Relaxed structures: AlCu

One point defect at a time was put into AlCu: Al vacancy (next to 6 Al and 6 Cu); Al vacancy (next to 3 Al and 8 Cu); Cu vacancy (site 3 of 3). The perfect cell has 30 atoms. Its lattice was held, and the atoms relaxed.

A neutral Al vacancy (next to 6 Al and 6 Cu) in AlCu (C2/m), 30-atom cell, relaxed in PBEsol:
{"group": "C2/m", "cell": {"a": 11.956, "b": 12.161, "c": 6.829, "beta": 124.71}, "sites": [["Al", "4h", 0, 0.1666, 0.5], ["Al", "4i", 0.1155, 0.5, 0.2516], ["Al", "4i", 0.1581, 0, 0.8571], ["Al", "8j", 0.1257, 0.1654, 0.2385], ["Al", "8j", 0.1511, 0.3387, 0.8445], ["Cu", "2a", 0, 0, 0], ["Cu", "4g", 0, 0.3341, 0], ["Cu", "4i", 0.1101, 0, 0.4469], ["Cu", "4i", 0.2318, 0.5, 0.7087], ["Cu", "8j", 0.1099, 0.3304, 0.4477], ["Cu", "8j", 0.243, 0.1645, 0.7243]]}

A neutral Al vacancy (next to 3 Al and 8 Cu) in AlCu (C2/m), 30-atom cell, relaxed in PBEsol:
29
Lattice="-3.9066 0 5.6009 5.9782 -6.0807 0.0195 5.9782 6.0807 0.0195" pbc="T T T"
Cu 5.977 -6.072 0.029
Cu 5.977 -2.036 0.029
Cu 5.953 2.027 0.042
Al 3.552 -1.987 0.851
Al 9.53 -0.04 0.871
Al 3.482 2.027 0.858
Al 6.508 -0.021 1.37
Al 6.508 4.075 1.37
Cu 7.953 -2.065 1.599
Cu 1.975 0.038 1.58
Cu 7.972 2.027 1.605
Cu 5.566 -2.036 2.527
Cu -0.412 0.009 2.508
Cu 5.55 2.027 2.535
Al 4.149 -4.054 2.619
Al 4.011 0 2.832
Al 4.011 4.053 2.832
Cu 2.511 -2.043 3.123
Cu 8.489 0.016 3.142
Cu 2.499 2.027 3.139
Cu 0.078 2.027 4.05
Cu 0.065 -2.036 4.064
Cu 6.043 0.01 4.083
Al 1.589 -4.054 4.275
Al 1.525 0.004 4.266
Al 1.525 4.049 4.266
Al 4.488 -2.076 4.79
Al -1.49 0.049 4.77
Al 4.508 2.027 4.813

A neutral Cu vacancy (site 3 of 3) in AlCu (C2/m), 30-atom cell, relaxed in PBEsol:
29
Lattice="-3.9066 0 5.6009 5.9782 -6.0807 0.0195 5.9782 6.0807 0.0195" pbc="T T T"
Cu 5.949 2.027 0.023
Al 3.554 -2.055 0.848
Al 9.532 0.028 0.868
Al 3.464 2.027 0.952
Al 6.506 0.005 1.339
Al 6.506 4.049 1.339
Al 6.565 -4.054 1.416
Cu 7.986 -2.003 1.573
Cu 2.008 -0.024 1.554
Cu 7.969 2.027 1.593
Cu 5.564 -2.031 2.528
Cu -0.414 0.004 2.508
Cu 5.54 2.027 2.535
Al 4.024 -4.054 2.844
Al 4.028 0.024 2.8
Al 4.028 4.03 2.8
Cu 2.498 -2.017 3.118
Cu 8.476 -0.01 3.137
Cu 0.072 -2.009 4.055
Cu 6.05 -0.018 4.074
Cu 0.04 2.027 4.118
Al 1.602 0.085 4.199
Al 1.602 3.969 4.199
Al 1.524 -4.054 4.306
Al 4.518 -2.023 4.793
Al -1.461 -0.004 4.773
Al 4.424 2.027 4.763
Cu 2.065 -2.018 5.615
Cu 8.044 -0.009 5.634
